Crystal record: VNi3 (P63/mmc)

VNi3 was built from TaNi3 (P21/m) by replacing Ta by Nb, then relaxing it anew from a structure of space group P63/mmc, then replacing Nb by V.

Method
The geometry is from r2SCAN (VASP, 500 eV cutoff) under symmetry constraints. Single-point runs followed with RPA@r2SCAN (VASP). Values from PBEsol (VASP) follow a separate relaxation.

Computing times, on virtual CPUs of a shared AMD EPYC server
Method | k-points | One run
r2SCAN (VASP) | 9×9×9 | not given
r2SCAN (GPAW) | 9×9×9 | 3.2 min on 8 CPUs
PBEsol (VASP) | 9×9×9 | not given
LAK (VASP) | 9×9×9 | not given
MGGAC (VASP) | 9×9×9 | not given
RPA@r2SCAN (VASP) | n/a | not given
One run is the wall time to compute the 8-atom cell from scratch, at fixed geometry with those k-points, plus any analysis of its bands, orbitals and charges, which differs between methods. The RPA's time for a cell covers about twenty starts of its program, on the primitive cell and several k-meshes, which count as one run.

The properties listed below are for a state with no moment on Ni. The RPA's numerical error is about 5 meV per atom in a crystal with a clear gap and 15 in one without, or at times three times that, so it doesn't resolve smaller differences. Its formation energies count from magnetic elements whose own energies can be 0.1 to 0.2 eV per atom off. The density of states is a broadened average over interpolated bands, and can be 20% or more from the value at the Fermi level itself.

Properties
Formation energy (eV/atom): r2SCAN gives −0.203, PBEsol gives −0.249, RPA@r2SCAN gives −0.206
Volume per atom (Å³): r2SCAN gives 10.89, PBEsol gives 10.77
Density of states at E_F (states/eV per atom): r2SCAN gives 0.81, PBEsol gives 0.87

It has no band gap in r2SCAN, and the states at the Fermi level are mainly Ni d and V d.

Experiment
A sample of this composition has been made, with a cell that fits I4/mmm (quoted by Knowles et al., 2018).

Stability
At 0 K, the machine-learned potential PET-OMat-S finds no imaginary vibration in a supercell of 64 atoms.

Structure
data_VNi3
_symmetry_space_group_name_H-M 'P63/mmc'
_symmetry_Int_Tables_number 194
_cell_length_a 4.941
_cell_length_b 4.941
_cell_length_c 4.122
_cell_angle_alpha 90
_cell_angle_beta 90
_cell_angle_gamma 120
loop_
_atom_site_label
_atom_site_fract_x
_atom_site_fract_y
_atom_site_fract_z
Ni1 0.1662 0.3324 0.25
V1 0.6667 0.3333 0.25